Relaxed structures: K3Ta2PbO9

One point defect at a time was put into K3Ta2PbO9: K vacancy (site 2 of 2); Pb-on-Ta antisite; Ta interstitial. The perfect cell has 30 atoms. Its lattice was held, and the atoms relaxed.

K3Ta2PbO9 (P-3m1), relaxed in r2SCAN:
{"group": "P-3m1", "cell": {"a": 5.766, "c": 7.083}, "sites": [["K", "1a", 0, 0, 0], ["K", "2d", "1/3", "2/3", 0.6647], ["O", "3e", 0, 0.5, 0], ["O", "6i", 0.1733, 0.3466, 0.3207], ["Pb", "1b", 0, 0, 0.5], ["Ta", "2d", "1/3", "2/3", 0.1638]]}

K3Ta2PbO9 (P-3m1), relaxed in PBEsol:
{"group": "P-3m1", "cell": {"a": 5.761, "c": 7.081}, "sites": [["K", "1a", 0, 0, 0], ["K", "2d", "1/3", "2/3", 0.3352], ["O", "3e", 0, 0.5, 0], ["O", "6i", 0.1733, 0.3467, 0.6799], ["Pb", "1b", 0, 0, 0.5], ["Ta", "2d", "1/3", "2/3", 0.837]]}

K3Ta2PbO9 (P-3m1), relaxed in r2SCAN+rVV10:
{"group": "P-3m1", "cell": {"a": 5.751, "c": 7.065}, "sites": [["K", "1a", 0, 0, 0], ["K", "2d", "1/3", "2/3", 0.6644], ["O", "3e", 0, 0.5, 0], ["O", "6i", 0.1731, 0.3462, 0.3209], ["Pb", "1b", 0, 0, 0.5], ["Ta", "2d", "1/3", "2/3", 0.1636]]}

A neutral K vacancy (site 2 of 2) in K3Ta2PbO9 (P-3m1), 30-atom cell, relaxed in r2SCAN:
29
Lattice="5.7662 0 0 -2.8831 4.9937 0 0 0 14.1663" pbc="T T T"
K 0 0 0.036
Ta 2.883 1.665 1.212
O 1.497 0.864 2.259
O 4.27 0.864 2.259
O 2.883 3.266 2.259
Pb 0 0 3.506
K 2.883 1.665 4.666
O 0 1.7 4.842
O -1.411 4.143 4.842
O 1.411 4.143 4.842
Ta 0 3.329 5.852
K 0 0 7.086
O 2.883 0.002 7.085
O 1.443 2.496 7.085
O 4.323 2.496 7.085
Ta 2.883 1.665 8.219
O 1.5 0.866 9.357
O 4.266 0.866 9.357
O 2.883 3.262 9.357
K 0 3.329 9.459
Pb 0 0 10.636
K 2.883 1.665 11.792
O 0 1.74 11.896
O -1.376 4.124 11.896
O 1.376 4.124 11.896
Ta 0 3.329 13.086
O 2.883 0.017 14.139
O 1.456 2.488 14.139
O 4.31 2.488 14.139

A neutral K vacancy (site 2 of 2) in K3Ta2PbO9 (P-3m1), 30-atom cell, relaxed in PBEsol:
29
Lattice="5.7614 0 0 -2.8807 4.9895 0 0 0 14.1623" pbc="T T T"
K 0 0 0.037
Ta 2.881 1.663 1.199
O 1.496 0.863 2.252
O 4.266 0.863 2.252
O 2.881 3.263 2.252
Pb 0 0 3.506
K 2.881 1.663 4.661
O 0 1.699 4.847
O -1.41 4.14 4.847
O 1.41 4.14 4.847
Ta 0 3.326 5.862
K 0 0 7.084
O 2.881 0 7.085
O -1.441 2.495 7.085
O 1.441 2.495 7.085
Ta 2.881 1.663 8.214
O 1.499 0.865 9.351
O 4.262 0.865 9.351
O 2.881 3.259 9.351
K 0 3.326 9.456
Pb 0 0 10.633
K 2.881 1.663 11.79
O 0 1.739 11.897
O -1.374 4.12 11.897
O 1.374 4.12 11.897
Ta 0 3.326 13.079
O 2.881 0.018 14.135
O 1.456 2.486 14.135
O 4.306 2.486 14.135

A neutral K vacancy (site 2 of 2) in K3Ta2PbO9 (P-3m1), 30-atom cell, relaxed in r2SCAN+rVV10:
29
Lattice="5.7505 0 0 -2.8753 4.9801 0 0 0 14.1294" pbc="T T T"
K 0 0 0.034
Ta 2.875 1.66 1.203
O 1.49 0.861 2.254
O 4.26 0.861 2.254
O 2.875 3.259 2.254
Pb 0 0 3.498
K 2.875 1.66 4.654
O 0 1.693 4.83
O -1.409 4.134 4.83
O 1.409 4.134 4.83
Ta 0 3.32 5.842
K 0 0 7.07
O 2.875 0 7.067
O -1.438 2.49 7.067
O 1.438 2.49 7.067
Ta 2.875 1.66 8.199
O 1.494 0.863 9.334
O 4.256 0.863 9.334
O 2.875 3.255 9.334
K 0 3.32 9.437
Pb 0 0 10.608
K 2.875 1.66 11.758
O 0 1.734 11.864
O -1.374 4.113 11.864
O 1.374 4.113 11.864
Ta 0 3.32 13.049
O 2.875 0.019 14.101
O 1.454 2.481 14.101
O 4.297 2.481 14.101

A neutral Pb-on-Ta antisite in K3Ta2PbO9 (P-3m1), 30-atom cell, relaxed in r2SCAN:
30
Lattice="5.7662 0 0 -2.8831 4.9937 0 0 0 14.1663" pbc="T T T"
Ta 2.868 1.671 1.124
O 1.486 0.872 2.208
O 4.25 0.872 2.208
O 2.868 3.266 2.21
K -0.014 3.335 2.382
Pb 5.752 0.006 3.435
O -0.014 1.674 4.707
K 2.868 1.672 4.723
O -1.456 4.167 4.709
O 1.427 4.171 4.714
Pb -0.017 3.336 5.993
K 5.75 0.006 7.087
O 2.869 0.076 7.2
O 1.485 2.468 7.201
O 4.248 2.471 7.202
Ta 2.867 1.671 8.326
O 1.484 0.869 9.461
O 4.251 0.874 9.465
K -0.016 3.335 9.502
O 2.863 3.268 9.464
Pb 5.751 0.006 10.677
K 2.868 1.671 11.814
O -0.013 1.739 11.917
O -1.398 4.133 11.917
O 1.368 4.136 11.919
Ta -0.015 3.335 13.016
O 2.867 0.005 14.147
K 5.752 0.006 14.146
O 1.426 2.504 14.147
O 4.31 2.503 14.147

A neutral Pb-on-Ta antisite in K3Ta2PbO9 (P-3m1), 30-atom cell, relaxed in PBEsol:
30
Lattice="5.7614 0 0 -2.8807 4.9895 0 0 0 14.1623" pbc="T T T"
Ta 2.866 1.67 1.113
O 1.486 0.872 2.201
O 4.246 0.873 2.201
O 2.864 3.264 2.201
K -0.015 3.333 2.38
Pb 5.746 0.006 3.427
O -0.012 1.671 4.707
K 2.866 1.67 4.722
O -1.456 4.16 4.706
O 1.423 4.166 4.708
Pb -0.016 3.333 5.994
K 5.746 0.006 7.086
O 2.865 0.077 7.204
O 1.487 2.465 7.202
O 4.245 2.465 7.203
Ta 2.865 1.67 8.328
O 1.484 0.872 9.462
O 4.246 0.874 9.464
K -0.016 3.333 9.502
O 2.864 3.265 9.462
Pb 5.746 0.007 10.677
K 2.865 1.67 11.811
O -0.015 1.737 11.919
O -1.397 4.13 11.919
O 1.367 4.131 11.919
Ta -0.015 3.333 13.018
O 2.865 0.006 14.142
K 5.746 0.006 14.139
O 1.425 2.501 14.142
O 4.306 2.502 14.142

A neutral Pb-on-Ta antisite in K3Ta2PbO9 (P-3m1), 30-atom cell, relaxed in r2SCAN+rVV10:
30
Lattice="5.7505 0 0 -2.8753 4.9801 0 0 0 14.1294" pbc="T T T"
Ta 2.861 1.667 1.12
O 1.48 0.869 2.205
O 4.24 0.87 2.206
O 2.859 3.26 2.206
K -0.015 3.326 2.375
Pb 5.736 0.006 3.426
O -0.015 1.668 4.697
K 2.86 1.666 4.71
O -1.452 4.155 4.697
O 1.423 4.157 4.7
Pb -0.016 3.327 5.975
K 5.735 0.006 7.069
O 2.861 0.074 7.18
O 1.48 2.462 7.18
O 4.239 2.464 7.181
Ta 2.86 1.667 8.304
O 1.479 0.868 9.438
O 4.241 0.87 9.439
O 2.857 3.261 9.439
K -0.016 3.327 9.477
Pb 5.735 0.006 10.649
K 2.86 1.666 11.783
O -0.014 1.732 11.885
O -1.396 4.123 11.885
O 1.366 4.125 11.886
Ta -0.015 3.326 12.984
O 2.86 0.006 14.111
K 5.736 0.006 14.109
O 1.422 2.497 14.111
O 4.299 2.497 14.112

A neutral Ta interstitial in K3Ta2PbO9 (P-3m1), 30-atom cell, relaxed in r2SCAN:
31
Lattice="5.7662 0 0 -2.8831 4.9937 0 0 0 14.1663" pbc="T T T"
O 1.726 2.633 0.109
O 3.003 0.101 0.261
Ta 3.246 1.855 0.849
O 5.049 1.194 2.03
O -1.821 3.468 2.06
K 0.937 3.772 2.292
O 2.53 1.595 2.711
Pb 0.842 0.153 3.354
Ta 4.28 2.021 3.618
O 0.153 2.773 4.478
O 4.203 0.502 4.626
O 3.623 3.385 4.958
K 2.087 1.649 5.415
Ta -0.545 3.267 6.278
O -0.487 4.933 7.022
K 2.343 4.874 7.131
O 0.945 2.608 7.187
O 3.95 2.308 7.273
Ta 2.542 1.606 8.523
O 0.951 0.759 8.983
O 3.736 0.641 9.52
K -0.289 3.268 9.538
O 2.46 3.111 9.565
Pb -0.04 0.072 10.726
O 0.513 2.087 11.742
K 3.057 1.804 11.809
O -1.067 4.358 11.867
O 1.644 4.597 12.404
Ta 0.215 3.495 12.902
O -1.189 2.483 13.869
K 0.413 0.206 14.1

A neutral Ta interstitial in K3Ta2PbO9 (P-3m1), 30-atom cell, relaxed in PBEsol:
31
Lattice="5.7614 0 0 -2.8807 4.9895 0 0 0 14.1623" pbc="T T T"
O 1.718 2.634 0.112
O 2.992 0.096 0.265
Ta 3.24 1.851 0.857
O 5.034 1.176 2.016
O -1.797 3.459 2.062
K 0.936 3.771 2.29
O 2.519 1.612 2.721
Pb 0.839 0.152 3.358
Ta 4.288 2.018 3.612
O 0.164 2.761 4.475
O 4.192 0.491 4.62
O 3.628 3.387 4.956
K 2.095 1.655 5.413
Ta -0.542 3.266 6.272
O -0.484 4.937 7.018
K 2.333 4.871 7.128
O 0.953 2.608 7.182
O 3.949 2.309 7.272
Ta 2.536 1.603 8.517
O 0.934 0.76 8.964
O 3.725 0.63 9.519
K -0.281 3.265 9.539
O 2.452 3.105 9.57
Pb -0.041 0.071 10.724
O 0.525 2.088 11.736
K 3.052 1.794 11.806
O -1.067 4.354 11.862
O 1.64 4.614 12.417
Ta 0.216 3.492 12.903
O -1.194 2.481 13.864
K 0.418 0.207 14.095

A neutral Ta interstitial in K3Ta2PbO9 (P-3m1), 30-atom cell, relaxed in r2SCAN+rVV10:
31
Lattice="5.7505 0 0 -2.8753 4.9801 0 0 0 14.1294" pbc="T T T"
O 1.719 2.628 0.106
O 2.984 0.089 0.271
Ta 3.238 1.845 0.847
O 5.029 1.171 2.02
O -1.797 3.451 2.05
K 0.938 3.756 2.289
O 2.517 1.601 2.71
Pb 0.845 0.143 3.345
Ta 4.271 2.003 3.611
O 0.156 2.758 4.462
O 4.183 0.48 4.617
O 3.612 3.373 4.947
K 2.08 1.641 5.4
Ta -0.538 3.264 6.26
O -0.494 4.927 7.013
K 2.342 4.863 7.109
O 0.957 2.617 7.166
O 3.952 2.294 7.254
Ta 2.533 1.605 8.499
O 0.927 0.786 8.956
O 3.715 0.631 9.503
O 2.464 3.116 9.536
K -0.297 3.259 9.511
Pb -0.043 0.077 10.7
O 0.523 2.088 11.701
K 3.052 1.808 11.775
O -1.072 4.348 11.837
O 1.632 4.61 12.38
Ta 0.216 3.487 12.869
O -1.183 2.461 13.826
K 0.415 0.201 14.065
